Relaxed structures: YCuO2

In YCuO2, one Cu atom in 8 was replaced by Ni or Cd. All runs used one cell of 32 atoms, in which the atoms and the lattice relaxed.

Ni substituting for Cu in YCuO2 (P63/mmc), 1 in 8, spin-polarized, relaxed in r2SCAN (VASP):
{"group": "P-6m2", "cell": {"a": 7.068, "c": 11.344}, "sites": [["Cu", "1f", "2/3", "1/3", 0.5], ["Cu", "3j", 0.0004, 0.5002, 0], ["Cu", "3k", 0.1654, 0.3308, 0.5], ["Ni", "1a", 0, 0, 0], ["O", "2g", 0, 0, 0.158], ["O", "2i", "2/3", "1/3", 0.3399], ["O", "6n", 0.0005, 0.5003, 0.1602], ["O", "6n", 0.166, 0.3321, 0.3399], ["Y", "2h", "1/3", "2/3", 0.2505], ["Y", "6n", 0.334, 0.167, 0.2493]]}

Ni substituting for Cu in YCuO2 (P63/mmc), 1 in 8, spin-polarized, relaxed in PBEsol (VASP):
{"group": "P-6m2", "cell": {"a": 7.031, "c": 11.253}, "sites": [["Cu", "1f", "2/3", "1/3", 0.5], ["Cu", "3j", 0.5001, 0.0003, 0], ["Cu", "3k", 0.166, 0.332, 0.5], ["Ni", "1a", 0, 0, 0], ["O", "2g", 0, 0, 0.1579], ["O", "2i", "2/3", "1/3", 0.3396], ["O", "6n", 0.0006, 0.5003, 0.1606], ["O", "6n", 0.166, 0.332, 0.3396], ["Y", "2h", "1/3", "2/3", 0.2505], ["Y", "6n", 0.334, 0.167, 0.2491]]}

Cd substituting for Cu in YCuO2 (P63/mmc), 1 in 8, spin-polarized, relaxed in r2SCAN (VASP):
{"group": "P-6m2", "cell": {"a": 7.041, "c": 11.601}, "sites": [["Cd", "1a", 0, 0, 0], ["Cu", "1f", "2/3", "1/3", 0.5], ["Cu", "3j", 0.5106, 0.0211, 0], ["Cu", "3k", 0.1809, 0.3618, 0.5], ["O", "2g", 0, 0, 0.1849], ["O", "2i", "2/3", "1/3", 0.3454], ["O", "6n", 0.1743, 0.3487, 0.3427], ["O", "6n", 0.5051, 0.0102, 0.1589], ["Y", "2h", "1/3", "2/3", 0.239], ["Y", "6n", 0.3347, 0.1673, 0.2602]]}

Cd substituting for Cu in YCuO2 (P63/mmc), 1 in 8, spin-polarized, relaxed in PBEsol (VASP):
{"group": "P-6m2", "cell": {"a": 7.001, "c": 11.512}, "sites": [["Cd", "1a", 0, 0, 0], ["Cu", "1f", "2/3", "1/3", 0.5], ["Cu", "3j", 0.5105, 0.0209, 0], ["Cu", "3k", 0.1826, 0.3651, 0.5], ["O", "2g", 0, 0, 0.1852], ["O", "2i", "2/3", "1/3", 0.3451], ["O", "6n", 0.1747, 0.3494, 0.3424], ["O", "6n", 0.5054, 0.0109, 0.1591], ["Y", "2h", "1/3", "2/3", 0.2379], ["Y", "6n", 0.3347, 0.1674, 0.2605]]}
